Computed properties of Pt6CuNi3Al6 (I4mm)

Pt6CuNi3Al6 was built from Pt3Cu2Al3 (P4mm; itself made from TiAl3 by substitution) by replacing 75% of the Cu by Ni in an ordered pattern.

Method
r2SCAN: meta-GGA DFT (VASP), gave the structure
PET-OMat-S: machine-learned potential, relaxed for itself

Computing times, on virtual CPUs of a shared Intel Xeon server
Method | k-points | One run
r2SCAN (VASP) | 6×6×6 | not given
r2SCAN (GPAW) | 6×6×6 | 17 min on 8 CPUs
PET-OMat-S | n/a | under 1 s on 1 CPU
One run is the wall time to compute the 16-atom cell from scratch, at fixed geometry with those k-points, plus any analysis of its bands, orbitals and charges, which differs between methods.

The properties listed below are for a state with no moment on Ni. The density of states is a broadened average over interpolated bands, and can be 20% or more from the value at the Fermi level itself.

Properties
Property | r2SCAN | PET-OMat-S
Formation energy (eV/atom) | −0.571 | −0.543
Volume per atom (Å³) | 13.82 | 14.14
Bulk modulus (GPa) | n/a | 156
Density of states within 0.4 eV of E_F (states/eV per atom) | 0.43 | n/a

It has no band gap in r2SCAN, and the states at the Fermi level are mainly Pt d and Ni d.

Stability
At 0 K, PET-OMat-S finds no imaginary vibration in a supercell of 64 atoms. Its r2SCAN energy of mixing from Pt3Cu2Al3 and Pt3Ni2Al3 in the P4mm structure is −18 meV/atom.

Structure
{"space_group": "I4mm (No. 107)", "abc_angstrom": [5.519, 5.519, 14.515], "angles": [90, 90, 90], "sites": [["Al", "8c", 0.2484, 0.2484, 0.1267], ["Al", "4b", 0, 0.5, 0.4857], ["Ni", "2a", 0, 0, 0.0152], ["Ni", "2a", 0, 0, 0.5182], ["Ni", "2a", 0, 0, 0.2459], ["Cu", "2a", 0, 0, 0.7548], ["Pt", "8c", 0.2481, 0.2481, 0.3799], ["Pt", "4b", 0, 0.5, 0.234]]}